Crystal record: In5B2AsSb6 (R3m)

In5B2AsSb6 was derived from In5Ga2AsSb6 (R3m; itself made from InSb by substitution) by replacing Ga by B.

r2SCAN: meta-GGA DFT, gave the structure
PBEsol: plane-wave DFT, relaxed for itself
PET-OMAD-S: machine-learned potential, relaxed for itself

Computing times, on virtual CPUs of a shared Intel Xeon server
Method | k-points | One run
r2SCAN | 7×7×7 | 3.2 min on 8 CPUs
PBEsol | 7×7×7 | 3.3 min on 4 CPUs
HSE06 | 4×4×4 | 3.4 min on 8 CPUs
HSE03 | 4×4×4 | 3.3 min on 8 CPUs
PET-OMAD-S | n/a | under 1 s on 1 CPU
One run is the wall time to compute the 14-atom cell from scratch, at fixed geometry with those k-points, plus any analysis of its bands, orbitals and charges, which differs between methods. Semilocal runs correct the energies, forces and stresses of HSE06 and HSE03 for a coarse k-mesh, and a single run's time leaves them out.

The crystal is trigonal (R3m). Its primitive cell in POSCAR format:
In5B2AsSb6
1.0
-4.3325 0 0
2.1662 -3.7521 0
2.1662 1.2507 25.2133
B As In Sb
2 1 5 6
Direct
0.8429 0.4215 0.2644
0.4316 0.7158 0.1474
0.3766 0.6883 0.0649
0.0195 0.0098 0.0292
0.5815 0.2907 0.8722
0.1437 0.5719 0.7156
0.7059 0.8529 0.5588
0.2681 0.1341 0.4022
0.9449 0.9724 0.9173
0.5073 0.2536 0.7609
0.0696 0.5348 0.6045
0.632 0.816 0.4479
0.1935 0.0968 0.2903
0.7829 0.3915 0.1744

Property | Method and value
Formation energy (eV/atom) | r2SCAN gives 0.107, PBEsol gives 0.237, PET-OMAD-S gives 0.227
Volume per atom (Å³) | r2SCAN gives 29.28, PBEsol gives 28.68, PET-OMAD-S gives 28.49
Bulk modulus (GPa) | PET-OMAD-S gives 51
Highest TO phonon at Γ (cm⁻¹) | r2SCAN gives 583, PBEsol gives 569, PET-OMAD-S gives 569

It has no band gap in r2SCAN. It has none in HSE06 or HSE03 either.

At 0 K, r2SCAN finds no imaginary vibration at the zone centre. In r2SCAN it is unstable against its elements.